Relaxed structures: CuRhO2

In CuRhO2, every Rh atom was replaced by Y or In. Each began in the structure of CuRhO2, and the atoms and the lattice relaxed within its symmetry.

CuRhO2 (R-3m), relaxed in vdW-DF-cx (VASP):
{"group": "R-3m", "cell": {"a": 3.071, "c": 17.083}, "sites": [["Cu", "3a", 0, 0, 0], ["O", "6c", 0, 0, 0.1075], ["Rh", "3b", 0, 0, 0.5]]}

CuYO2 (R-3m), relaxed in vdW-DF-cx (VASP):
{"group": "R-3m", "cell": {"a": 3.515, "c": 17.047}, "sites": [["Cu", "3a", 0, 0, 0], ["O", "6c", 0, 0, 0.1066], ["Y", "3b", 0, 0, 0.5]]}

CuYO2 (R-3m), relaxed in PBE (SIESTA):
{"group": "R-3m", "cell": {"a": 3.556, "c": 17.244}, "sites": [["Cu", "3a", 0, 0, 0], ["O", "6c", 0, 0, 0.107], ["Y", "3b", 0, 0, 0.5]]}

CuInO2 (R-3m), relaxed in vdW-DF-cx (VASP):
{"group": "R-3m", "cell": {"a": 3.31, "c": 17.425}, "sites": [["Cu", "3a", 0, 0, 0], ["In", "3b", 0, 0, 0.5], ["O", "6c", 0, 0, 0.1053]]}

CuInO2 (R-3m), held on the lattice of CuRhO2, relaxed in r2SCAN (VASP):
{"group": "R-3m", "cell": {"a": 3.089, "c": 17.069}, "sites": [["Cu", "3a", 0, 0, 0], ["In", "3b", 0, 0, 0.5], ["O", "6c", 0, 0, 0.1034]]}

CuInO2 (R-3m), held on the lattice of CuRhO2, relaxed in vdW-DF-cx (VASP):
{"group": "R-3m", "cell": {"a": 3.071, "c": 17.083}, "sites": [["Cu", "3a", 0, 0, 0], ["In", "3b", 0, 0, 0.5], ["O", "6c", 0, 0, 0.1029]]}

CuInO2 (R-3m), held on the lattice of CuRhO2, relaxed in PBE (SIESTA):
{"group": "R-3m", "cell": {"a": 3.117, "c": 17.25}, "sites": [["Cu", "3a", 0, 0, 0], ["In", "3b", 0, 0, 0.5], ["O", "6c", 0, 0, 0.1031]]}
